Crystal record: TaPt (Cmcm)

This crystal was modelled from TiPt (Cmcm) by replacing Ti by Ta.

Structure relaxed by PBEsol in our DFT code. Relaxed separately: the machine-learned potential PET-OMat-S.

Computing times, on virtual CPUs of a shared AMD EPYC server
Method | k-points | One run
PBEsol (our DFT code) | 14×14×9 | 27 s on 1 CPU
r2SCAN (our DFT code) | 14×14×9 | 41 s on 1 CPU
OFR2 (VASP) | 14×14×9 | not given
HSE06 (our DFT code) | 11×11×7 | 34 s on 6 CPUs
HISS (our DFT code) | 11×11×7 | 40 s on 6 CPUs
PET-OMat-S | n/a | under 1 s on 1 CPU
One run is the wall time to compute the 4-atom cell from scratch, at fixed geometry with those k-points, plus any analysis of its bands, orbitals and charges, which differs between methods.

The plasma energy is the unscreened one, from the bands' slopes on the Fermi surface, which was sampled on a fine grid of its own, and not on the k-mesh. It is not the plasmon's energy, which is shifted by transitions between bands. Among metals that have been measured, Drude fits to optical data mostly come within 10% of such values for simple and noble metals. They are up to about 40% lower for transition metals and their compounds, and lower still for strongly correlated ones. The mean over directions is a root mean square. Spin-orbit coupling can matter with Pt and Ta: in tests on metals with 5d elements, it lowered the plasma energy by 5% typically and 17% at most. The product ρλ of resistivity and mean free path follows from the Fermi surface alone, which was sampled on a fine grid of its own, and not on the k-mesh. It assumes one mean free path λ for all electrons, and gives neither ρ nor λ by itself. The smaller it is, the less resistivity a thin film's or wire's surfaces add. As a guide to real films it is rough: among metals that have been measured, fits to resistivity against thickness match it for some, and are larger for most, at times tenfold. The mean over directions is a harmonic one. Spin-orbit coupling can matter with Pt and Ta: in tests on W and Pt, it raised ρλ by 10 to 25%.

Formation energy (eV/atom): PBEsol gives −0.570, PET-OMat-S gives −0.588
Volume per atom (Å³): PBEsol gives 16.31, PET-OMat-S gives 16.83
Drude plasma energy (mean over directions), in eV: PBEsol gives 4.78
Resistivity times mean free path, ρλ (mean over directions), in 10⁻¹⁶ Ω m²: PBEsol gives 8.8

It has no band gap in PBEsol, and the states at the Fermi level are mainly Ta d and Pt d. It has none in HSE06 or HISS either. r2SCAN in our DFT code disagrees on the resistivity times mean free path, ρλ (mean over directions), giving 11.8 × 10⁻¹⁶ Ω m².

At 0 K, r2SCAN in our DFT code finds no imaginary vibration at the zone centre, though PET-OMat-S finds it unstable against strain.

The crystal is orthorhombic (Cmcm). Its primitive cell in POSCAR format:
TaPt
1.0
1.3934 -5.201 0
1.3934 5.201 0
0 0 4.5009
Ta Pt
2 2
Direct
0.8433 0.1567 0.75
0.1567 0.8433 0.25
0.5799 0.4201 0.75
0.4201 0.5799 0.25